Relaxed structures: W2SSe3

The S and Se atoms of W2SSe3 were arranged in different patterns on the sites that they share. All patterns used one cell of 12 atoms with 8 of these sites, and the atoms and the lattice relaxed.

W2SSe3 (Pmn21), relaxed in r2SCAN+rVV10 (VASP):
{"group": "Pmn2_1", "cell": {"a": 3.264, "b": 13.054, "c": 5.648}, "sites": [["S", "2a", 0, 0.8846, 0.3335], ["Se", "2a", 0, 0.1301, 0.3328], ["Se", "2a", 0, 0.3714, 0.6676], ["Se", "2a", 0, 0.6285, 0.6662], ["W", "2a", 0, 0.4998, 0.3335], ["W", "2a", 0, 0, 0.6665]]}

W2SSe3 (Pmn21), relaxed in optB88-vdW (SIESTA):
{"group": "Pmn2_1", "cell": {"a": 3.318, "b": 13.122, "c": 5.737}, "sites": [["S", "2a", 0, 0.8842, 0.3335], ["Se", "2a", 0, 0.1328, 0.3329], ["Se", "2a", 0, 0.3689, 0.6677], ["Se", "2a", 0, 0.6308, 0.666], ["W", "2a", 0, 0, 0.6666], ["W", "2a", 0, 0.4998, 0.3334]]}

W2SSe3 (P21/m), relaxed in r2SCAN+D3(BJ) (VASP):
{"group": "P2_1/m", "cell": {"a": 5.653, "b": 3.266, "c": 12.963, "beta": 90.41}, "sites": [["S", "2e", 0.0889, 0.75, 0.3709], ["Se", "2e", 0.0852, 0.75, 0.1227], ["Se", "2e", 0.4095, 0.75, 0.6167], ["Se", "2e", 0.4142, 0.75, 0.8745], ["W", "2e", 0.0756, 0.75, 0.7462], ["W", "2e", 0.4176, 0.75, 0.2541]]}

W2SSe3 (P21/m), relaxed in rev-vdW-DF2 (VASP):
{"group": "P2_1/m", "cell": {"a": 5.657, "b": 3.269, "c": 12.982, "beta": 90.45}, "sites": [["S", "2e", 0.0897, 0.75, 0.3719], ["Se", "2e", 0.0855, 0.75, 0.1212], ["Se", "2e", 0.4086, 0.75, 0.6152], ["Se", "2e", 0.414, 0.75, 0.8761], ["W", "2e", 0.0751, 0.75, 0.7462], ["W", "2e", 0.4182, 0.75, 0.2541]]}

W2SSe3 (P21/m), relaxed in r2SCAN+rVV10 (VASP):
{"group": "P2_1/m", "cell": {"a": 5.651, "b": 3.265, "c": 13.054, "beta": 90.4}, "sites": [["S", "2e", 0.0887, 0.75, 0.3701], ["Se", "2e", 0.085, 0.75, 0.1237], ["Se", "2e", 0.4097, 0.75, 0.6176], ["Se", "2e", 0.4144, 0.75, 0.8736], ["W", "2e", 0.0759, 0.75, 0.7462], ["W", "2e", 0.4174, 0.75, 0.2541]]}

W2SSe3 (P21/m), relaxed in optB88-vdW (SIESTA):
{"group": "P2_1/m", "cell": {"a": 5.74, "b": 3.319, "c": 13.124, "beta": 90.72}, "sites": [["S", "2e", 0.0924, 0.75, 0.371], ["Se", "2e", 0.0857, 0.75, 0.1214], ["Se", "2e", 0.4057, 0.75, 0.6148], ["Se", "2e", 0.414, 0.75, 0.8754], ["W", "2e", 0.0729, 0.75, 0.7459], ["W", "2e", 0.419, 0.75, 0.2545]]}

W2SSe3 (Pmm2), relaxed in rev-vdW-DF2 (VASP):
{"group": "Pmm2", "cell": {"a": 3.269, "b": 12.958, "c": 5.658}, "sites": [["S", "2h", 0.5, 0.38, 0.8328], ["Se", "2g", 0, 0.1314, 0.6676], ["Se", "2g", 0, 0.3698, 0.334], ["Se", "2h", 0.5, 0.131, 0.1668], ["W", "1a", 0, 0, 0.3342], ["W", "1b", 0, 0.5, 0.6732], ["W", "1c", 0.5, 0, 0.8334], ["W", "1d", 0.5, 0.5, 0.1602]]}

W2SSe3 (Pmm2), relaxed in optB88-vdW (SIESTA):
{"group": "Pmm2", "cell": {"a": 3.318, "b": 13.083, "c": 5.742}, "sites": [["S", "2h", 0.5, 0.3806, 0.8333], ["Se", "2g", 0, 0.1315, 0.6674], ["Se", "2g", 0, 0.3699, 0.3341], ["Se", "2h", 0.5, 0.131, 0.1664], ["W", "1a", 0, 0, 0.334], ["W", "1b", 0, 0.5, 0.6751], ["W", "1c", 0.5, 0, 0.833], ["W", "1d", 0.5, 0.5, 0.1589]]}

W2SSe3 (started in P3m1), relaxed in optB88-vdW (SIESTA):
{"group": "Cm", "cell": {"a": 5.747, "b": 3.318, "c": 13.027, "beta": 90.02}, "sites": [["S", "2a", 0.1663, 0.5, 0.8817], ["Se", "2a", 0.1665, 0.5, 0.1321], ["Se", "2a", 0.3329, 0, 0.3791], ["Se", "2a", 0.3331, 0, 0.6427], ["W", "2a", 0.1664, 0.5, 0.5108], ["W", "2a", 0.3331, 0, 0.9993]]}
